Relaxed structures: Ga2AlSb3

Films of Ga2AlSb3 with (11-20) faces were cut to different thicknesses. Each has the bulk's composition, and bare surfaces. Indices refer to the conventional cell of the ordered crystal (P3m1). On the cubic axes of the simpler crystal in which Al and Ga aren't told apart, (11-20) is of the type {110}. The in-plane lattice was held at the bulk's, and all atoms relaxed.

Ga2AlSb3 (P3m1), relaxed in r2SCAN (VASP):
{"group": "P3m1", "cell": {"a": 4.351, "c": 10.642}, "sites": [["Al", "1a", 0, 0, 0.667], ["Ga", "1b", "1/3", "2/3", 0.0008], ["Ga", "1c", "2/3", "1/3", 0.3325], ["Sb", "1a", 0, 0, 0.4156], ["Sb", "1b", "1/3", "2/3", 0.7508], ["Sb", "1c", "2/3", "1/3", 0.0833]]}

The (11-20) surface of Ga2AlSb3 (P3m1), 4.4 Å film, relaxed in r2SCAN (VASP):
12
Lattice="10.6421 0 0 0 7.5372 0 0 0 15.2008" pbc="T T F"
Sb 9.622 1.437 6.232
Sb 2.511 3.968 6.219
Sb 6.08 6.486 6.236
Ga 7.235 1.076 7.308
Ga 0.13 3.564 7.299
Al 3.688 6.081 7.33
Al 3.688 2.312 7.871
Ga 7.235 4.844 7.893
Ga 0.13 7.332 7.902
Sb 2.511 0.2 8.982
Sb 6.08 2.717 8.965
Sb 9.622 5.206 8.969

The (11-20) surface of Ga2AlSb3 (P3m1), 6.6 Å film, relaxed in r2SCAN (VASP):
18
Lattice="10.6421 0 0 0 7.5372 0 0 0 17.4015" pbc="T T F"
Sb 9.778 1.235 6.274
Sb 2.667 3.74 6.259
Sb 6.24 6.246 6.269
Ga 7.233 1.06 6.95
Ga 0.129 3.585 6.966
Al 3.687 6.08 6.972
Sb 2.522 0.204 8.701
Ga 10.464 0.246 8.701
Sb 6.079 2.697 8.701
Al 3.376 2.775 8.701
Sb 9.612 5.227 8.701
Ga 6.92 5.258 8.701
Ga 0.129 3.585 10.435
Al 3.687 6.08 10.429
Ga 7.233 1.06 10.451
Sb 9.778 1.235 11.128
Sb 2.667 3.74 11.142
Sb 6.24 6.246 11.133

The (11-20) surface of Ga2AlSb3 (P3m1), 8.8 Å film, relaxed in r2SCAN (VASP):
24
Lattice="10.6421 0 0 0 7.5372 0 0 0 19.6023" pbc="T T F"
Sb 2.662 3.744 6.224
Sb 9.777 1.229 6.259
Sb 6.248 6.248 6.256
Ga 7.271 1.01 7.065
Ga 0.168 3.522 7.07
Al 3.731 6.018 7.078
Ga 10.537 0.141 8.588
Al 3.434 2.676 8.566
Ga 6.999 5.163 8.59
Sb 2.566 0.138 8.779
Sb 6.118 2.642 8.779
Sb 9.663 5.156 8.786
Sb 9.663 1.388 10.816
Sb 2.566 3.907 10.823
Sb 6.118 6.41 10.823
Ga 6.999 1.394 11.013
Ga 10.537 3.91 11.014
Al 3.434 6.445 11.036
Al 3.731 2.249 12.525
Ga 7.271 4.779 12.537
Ga 0.168 7.291 12.532
Sb 6.248 2.479 13.346
Sb 9.777 4.997 13.344
Sb 2.662 7.512 13.379
